Computed properties of ZnGaSnSb3 (Imm2)

The starting structure is a calculated one, made by putting other elements into a structure from the Materials Project or the Crystallography Open Database and relaxing it with the learned potential PET-OMat.

Structure relaxed by PBEsol in our DFT code. Relaxed separately: the machine-learned potential SevenNet-0.

Computing times, on virtual CPUs of a shared AMD EPYC server
Method | k-points | One run
PBEsol (our DFT code) | 8×8×8 | 93 s on 1 CPU
r2SCAN (VASP) | 8×8×8 | not given
HSE06 (our DFT code) | 8×8×8 | 71 s on 12 CPUs
SevenNet-0 | n/a | under 1 s on 1 CPU
One run is the wall time to compute the 6-atom cell from scratch, at fixed geometry with those k-points, plus any analysis of its bands, orbitals and charges, which differs between methods.

The density of states is a broadened average over interpolated bands, and can be 20% or more from the value at the Fermi level itself.

Formation energy (eV/atom): PBEsol gives −0.024, SevenNet-0 gives −0.070
Volume per atom (Å³): PBEsol gives 30.30, SevenNet-0 gives 32.01
Bulk modulus (GPa): SevenNet-0 gives 41
Density of states at E_F (states/eV per atom): PBEsol gives 0.05
Highest phonon at Γ (cm⁻¹): PBEsol gives 209, SevenNet-0 gives 173

It has no band gap in PBEsol.

At 0 K, PBEsol finds no imaginary vibration at the zone centre.

data_ZnGaSnSb3
_symmetry_space_group_name_H-M 'Imm2'
_symmetry_Int_Tables_number 44
_cell_length_a 4.414
_cell_length_b 4.435
_cell_length_c 18.567
_cell_angle_alpha 90
_cell_angle_beta 90
_cell_angle_gamma 90
loop_
_atom_site_label
_atom_site_fract_x
_atom_site_fract_y
_atom_site_fract_z
Zn1 0 0 0
Ga1 0 0 0.6532
Sn1 0 0 0.3306
Sb1 0.5 0 0.235
Sb2 0 0.5 0.4241
Sb3 0 0.5 0.0743